Relaxed structures: MgCoNi2C

In MgCoNi2C, every Co atom was replaced by Ru, Rh or Ir. Each began in the structure of MgCoNi2C, and the atoms and the lattice relaxed within its symmetry.

MgCoNi2C (P4/mmm), relaxed in AM05 (VASP):
{"group": "P4/mmm", "cell": {"a": 3.789, "c": 3.681}, "sites": [["C", "1d", 0.5, 0.5, 0.5], ["Co", "1c", 0.5, 0.5, 0], ["Mg", "1a", 0, 0, 0], ["Ni", "2e", 0, 0.5, 0.5]]}

MgRuNi2C (P4/mmm), relaxed in AM05 (VASP):
{"group": "P4/mmm", "cell": {"a": 3.796, "c": 3.95}, "sites": [["C", "1d", 0.5, 0.5, 0.5], ["Mg", "1a", 0, 0, 0], ["Ni", "2e", 0, 0.5, 0.5], ["Ru", "1c", 0.5, 0.5, 0]]}

MgRhNi2C (P4/mmm), relaxed in AM05 (VASP):
{"group": "P4/mmm", "cell": {"a": 3.801, "c": 3.964}, "sites": [["C", "1d", 0.5, 0.5, 0.5], ["Mg", "1a", 0, 0, 0], ["Ni", "2e", 0, 0.5, 0.5], ["Rh", "1c", 0.5, 0.5, 0]]}

MgIrNi2C (P4/mmm), relaxed in PBEsol (our DFT code):
{"group": "P4/mmm", "cell": {"a": 3.841, "c": 3.949}, "sites": [["C", "1d", 0.5, 0.5, 0.5], ["Ir", "1c", 0.5, 0.5, 0], ["Mg", "1a", 0, 0, 0], ["Ni", "2e", 0, 0.5, 0.5]]}

MgIrNi2C (P4/mmm), relaxed in AM05 (VASP):
{"group": "P4/mmm", "cell": {"a": 3.838, "c": 3.953}, "sites": [["C", "1d", 0.5, 0.5, 0.5], ["Ir", "1c", 0.5, 0.5, 0], ["Mg", "1a", 0, 0, 0], ["Ni", "2e", 0, 0.5, 0.5]]}

MgRhNi2C (P4/mmm), held on the lattice of MgCoNi2C, spin-polarized, relaxed in r2SCAN (our DFT code):
{"group": "P4/mmm", "cell": {"a": 3.807, "c": 3.683}, "sites": [["C", "1d", 0.5, 0.5, 0.5], ["Mg", "1a", 0, 0, 0], ["Ni", "2e", 0, 0.5, 0.5], ["Rh", "1c", 0.5, 0.5, 0]]}

MgRhNi2C (P4/mmm), held on the lattice of MgCoNi2C, spin-polarized, relaxed in PBEsol (our DFT code):
{"group": "P4/mmm", "cell": {"a": 3.791, "c": 3.683}, "sites": [["C", "1d", 0.5, 0.5, 0.5], ["Mg", "1a", 0, 0, 0], ["Ni", "2e", 0, 0.5, 0.5], ["Rh", "1c", 0.5, 0.5, 0]]}

MgRhNi2C (P4/mmm), held on the lattice of MgCoNi2C, spin-polarized, relaxed in AM05 (VASP):
{"group": "P4/mmm", "cell": {"a": 3.789, "c": 3.681}, "sites": [["C", "1d", 0.5, 0.5, 0.5], ["Mg", "1a", 0, 0, 0], ["Ni", "2e", 0, 0.5, 0.5], ["Rh", "1c", 0.5, 0.5, 0]]}
